Computed properties of LaScTaNbO8 (Cm)

LaScTaNbO8 was modelled from LaScTa2O8 (Cm; itself made from LaTaO4 by substitution) by replacing 50% of the Ta by Nb in an ordered pattern.

Method
The geometry is from PBEsol (VASP, 520 eV cutoff) under symmetry constraints. Single-point runs followed with the hybrid HSE06 (VASP). Values from the machine-learned potential SevenNet-l3i5 follow a separate relaxation.

Computing times, on virtual CPUs of a shared server
Method | k-points | One run
PBEsol (VASP) | 7×7×5 | 3.1 min on 8 CPUs
r2SCAN (VASP) | 7×7×5 | 7.2 min on 8 CPUs
HSE06 (VASP) | 4×4×3 | 34 min on 16 CPUs
SevenNet-l3i5 | n/a | under 1 s on 1 CPU
One run is the wall time to compute the 12-atom cell from scratch, at fixed geometry with those k-points, plus any analysis of its bands, orbitals and charges, which differs between methods.

A machine-learned potential finds that this structure, once disturbed, distorts and gains at least 7 meV per atom.

Structure
The crystal is monoclinic (Cm). Its primitive cell in POSCAR format:
LaScTaNbO8
1.0
7.4592 1.9439 -0.01
7.4592 -1.9439 -0.01
0.3816 0 -5.4894
O Sc La Nb Ta
8 1 1 1 1
Direct
0.0957 0.0957 0.7548
0.8998 0.8998 0.2985
0.5308 0.5308 0.0627
0.4809 0.4809 0.5488
0.2981 0.2981 0.4674
0.7067 0.7067 0.8987
0.3395 0.3395 0.97
0.6737 0.6737 0.4329
0.7954 0.7954 0.6079
0.1839 0.1839 0.1498
0.4128 0.4128 0.2265
0.5828 0.5828 0.7152

Properties
Property | Method and value
Band gap (eV) | PBEsol gives 3.09, HSE06 gives 4.56
Formation energy (eV/atom) | PBEsol gives −3.185, SevenNet-l3i5 gives −3.052
Volume per atom (Å³) | PBEsol gives 13.26, SevenNet-l3i5 gives 14.01
Bulk modulus (GPa) | SevenNet-l3i5 gives 83

In PBEsol the gap is indirect; the valence edge is mainly O p; the conduction edge is mainly Nb d and Ta d.

Stability
At 0 K, SevenNet-l3i5 finds no imaginary vibration in a supercell of 24 atoms.